Relaxed structures: In3Ga3P4Sb2

In In3Ga3P4Sb2, one P atom in 8 (site 4 of 4) was replaced by S or Ge. All runs used one cell of 24 atoms, in which the atoms and the lattice relaxed.

In3Ga3P4Sb2 (Pmm2), relaxed in r2SCAN (VASP):
{"group": "Pmm2", "cell": {"a": 4.16, "b": 4.162, "c": 17.801}, "sites": [["Ga", "1a", 0, 0, 0.6782], ["Ga", "1d", 0.5, 0.5, 0.5006], ["Ga", "1d", 0.5, 0.5, 0.8215], ["In", "1a", 0, 0, 0.3453], ["In", "1a", 0, 0, 0.9759], ["In", "1d", 0.5, 0.5, 0.1785], ["P", "1b", 0, 0.5, 0.4293], ["P", "1b", 0, 0.5, 0.7501], ["P", "1c", 0.5, 0, 0.2619], ["P", "1c", 0.5, 0, 0.892], ["Sb", "1b", 0, 0.5, 0.0772], ["Sb", "1c", 0.5, 0, 0.5894]]}

In3Ga3P4Sb2 (Pmm2), relaxed in PBEsol (VASP):
{"group": "Pmm2", "cell": {"a": 4.144, "b": 4.147, "c": 17.717}, "sites": [["Ga", "1b", 0, 0.5, 0.5004], ["Ga", "1b", 0, 0.5, 0.8215], ["Ga", "1c", 0.5, 0, 0.6787], ["In", "1b", 0, 0.5, 0.1786], ["In", "1c", 0.5, 0, 0.3453], ["In", "1c", 0.5, 0, 0.9757], ["P", "1a", 0, 0, 0.2618], ["P", "1a", 0, 0, 0.8919], ["P", "1d", 0.5, 0.5, 0.4292], ["P", "1d", 0.5, 0.5, 0.7502], ["Sb", "1a", 0, 0, 0.5895], ["Sb", "1d", 0.5, 0.5, 0.0771]]}

In3Ga3P4Sb2 (Pmm2), relaxed in SOGGA (VASP):
{"group": "Pmm2", "cell": {"a": 4.131, "b": 4.132, "c": 17.643}, "sites": [["Ga", "1a", 0, 0, 0.6789], ["Ga", "1d", 0.5, 0.5, 0.5004], ["Ga", "1d", 0.5, 0.5, 0.8214], ["In", "1a", 0, 0, 0.3454], ["In", "1a", 0, 0, 0.9754], ["In", "1d", 0.5, 0.5, 0.1786], ["P", "1b", 0, 0.5, 0.4294], ["P", "1b", 0, 0.5, 0.7503], ["P", "1c", 0.5, 0, 0.2619], ["P", "1c", 0.5, 0, 0.8916], ["Sb", "1b", 0, 0.5, 0.077], ["Sb", "1c", 0.5, 0, 0.5897]]}

S substituting for P (site 4 of 4) in In3Ga3P4Sb2 (Pmm2), 1 in 8, relaxed in r2SCAN (VASP):
24
Lattice="-4.1828 4.2275 0 -4.1828 -4.2275 0 4.1828 0 17.629" pbc="T T T"
Sb -4.183 -2.114 1.342
Sb -4.183 2.114 1.342
In -2.091 -2.115 3.168
In -2.091 2.115 3.168
P -6.274 0 4.614
P -2.091 0 4.614
In -4.183 0 6.111
In 0 0 6.111
P -4.183 -2.114 7.573
P -4.183 2.114 7.573
Ga -2.091 -2.114 8.835
Ga -2.091 2.114 8.835
Sb -2.091 0 10.398
Sb 2.091 0 10.4
Ga -4.181 0 11.977
Ga -0.002 0 11.977
P 0 -2.114 13.23
P 0 2.114 13.23
Ga -2.091 -2.054 14.437
Ga -2.091 2.054 14.437
P -2.091 0 15.686
S 2.091 0 15.698
In -4.132 0 17.21
In -0.05 0 17.21

S substituting for P (site 4 of 4) in In3Ga3P4Sb2 (Pmm2), 1 in 8, relaxed in PBEsol (VASP):
24
Lattice="-4.1668 4.2111 0 -4.1668 -4.2111 0 4.1668 0 17.5352" pbc="T T T"
Sb -4.167 -2.106 1.336
Sb -4.167 2.106 1.336
In -2.083 -2.108 3.154
In -2.083 2.108 3.154
P -6.25 0 4.593
P -2.083 0 4.59
In -4.166 0 6.079
In -0.001 0 6.079
P -4.167 -2.106 7.534
P -4.167 2.106 7.534
Ga -2.083 -2.107 8.785
Ga -2.083 2.107 8.785
Sb -2.083 0 10.341
Sb 2.083 0 10.348
Ga -4.163 0 11.919
Ga -0.004 0 11.919
P 0 -2.106 13.159
P 0 2.106 13.159
Ga -2.083 -2.05 14.359
Ga -2.083 2.05 14.359
P -2.083 0 15.598
S 2.083 0 15.609
In -4.12 0 17.115
In -0.047 0 17.115

S substituting for P (site 4 of 4) in In3Ga3P4Sb2 (Pmm2), 1 in 8, relaxed in SOGGA (VASP):
24
Lattice="-4.1526 4.1956 0 -4.1526 -4.1956 0 4.1526 0 17.4259" pbc="T T T"
Sb -4.153 -2.098 1.321
Sb -4.153 2.098 1.321
In -2.076 -2.101 3.133
In -2.076 2.101 3.133
P -6.229 0 4.565
P -2.076 0 4.562
In -4.151 0 6.044
In -0.001 0 6.044
P -4.153 -2.098 7.492
P -4.153 2.098 7.492
Ga -2.076 -2.101 8.732
Ga -2.076 2.101 8.732
Sb -2.076 0 10.281
Sb 2.076 0 10.291
Ga -4.146 0 11.855
Ga -0.006 0 11.855
P 0 -2.098 13.082
P 0 2.098 13.082
Ga -2.076 -2.044 14.269
Ga -2.076 2.044 14.269
P -2.076 0 15.491
S 2.076 0 15.502
In -4.106 0 16.995
In -0.047 0 16.995

Ge substituting for P (site 4 of 4) in In3Ga3P4Sb2 (Pmm2), 1 in 8, relaxed in r2SCAN (VASP):
24
Lattice="-4.1461 4.1265 0 -4.1461 -4.1265 0 4.1461 0 18.1697" pbc="T T T"
Sb -4.146 -2.063 1.448
Sb -4.146 2.063 1.448
In -2.073 -2.043 3.323
In -2.073 2.043 3.323
P -6.219 0 4.794
P -2.073 0 4.836
In -4.159 0 6.323
In 0.013 0 6.323
P -4.146 -2.063 7.822
P -4.146 2.063 7.822
Ga -2.073 -2.05 9.104
Ga -2.073 2.05 9.104
Sb -2.073 0 10.713
Sb 2.073 0 10.671
Ga -4.169 0 12.29
Ga 0.022 0 12.29
P 0 -2.063 13.565
P 0 2.063 13.565
Ga -2.073 -2.047 14.873
Ga -2.073 2.047 14.873
P -2.073 0 16.178
Ge 2.073 0 16.166
In -4.135 0 17.676
In -0.011 0 17.676

Ge substituting for P (site 4 of 4) in In3Ga3P4Sb2 (Pmm2), 1 in 8, relaxed in PBEsol (VASP):
24
Lattice="-4.1249 4.1104 0 -4.1249 -4.1104 0 4.1249 0 18.1141" pbc="T T T"
Sb -4.125 -2.055 1.441
Sb -4.125 2.055 1.441
In -2.062 -2.031 3.313
In -2.062 2.031 3.313
P -6.187 0 4.773
P -2.062 0 4.823
In -4.142 0 6.3
In 0.017 0 6.3
P -4.125 -2.055 7.794
P -4.125 2.055 7.794
Ga -2.062 -2.04 9.068
Ga -2.062 2.04 9.068
Sb 2.062 0 10.631
Sb -2.062 0 10.683
Ga -4.152 0 12.259
Ga 0.027 0 12.259
P 0 -2.055 13.529
P 0 2.055 13.529
Ga -2.062 -2.032 14.831
Ga -2.062 2.032 14.831
P -2.062 0 16.132
Ge 2.062 0 16.115
In -4.113 0 17.628
In -0.012 0 17.628

Ge substituting for P (site 4 of 4) in In3Ga3P4Sb2 (Pmm2), 1 in 8, relaxed in SOGGA (VASP):
24
Lattice="-4.1063 4.0919 0 -4.1063 -4.0919 0 4.1063 0 18.0549" pbc="T T T"
Sb -4.106 -2.046 1.434
Sb -4.106 2.046 1.434
In -2.053 -2.02 3.305
In -2.053 2.02 3.305
P -6.159 0 4.758
P -2.053 0 4.813
In -4.125 0 6.282
In 0.019 0 6.282
P -4.106 -2.046 7.773
P -4.106 2.046 7.773
Ga -2.053 -2.028 9.039
Ga -2.053 2.028 9.039
Sb 2.053 0 10.596
Sb -2.053 0 10.654
Ga -4.136 0 12.222
Ga 0.03 0 12.222
P 0 -2.046 13.485
P 0 2.046 13.485
Ga -2.053 -2.021 14.778
Ga -2.053 2.021 14.778
P -2.053 0 16.074
Ge 2.053 0 16.055
In -4.094 0 17.564
In -0.012 0 17.564
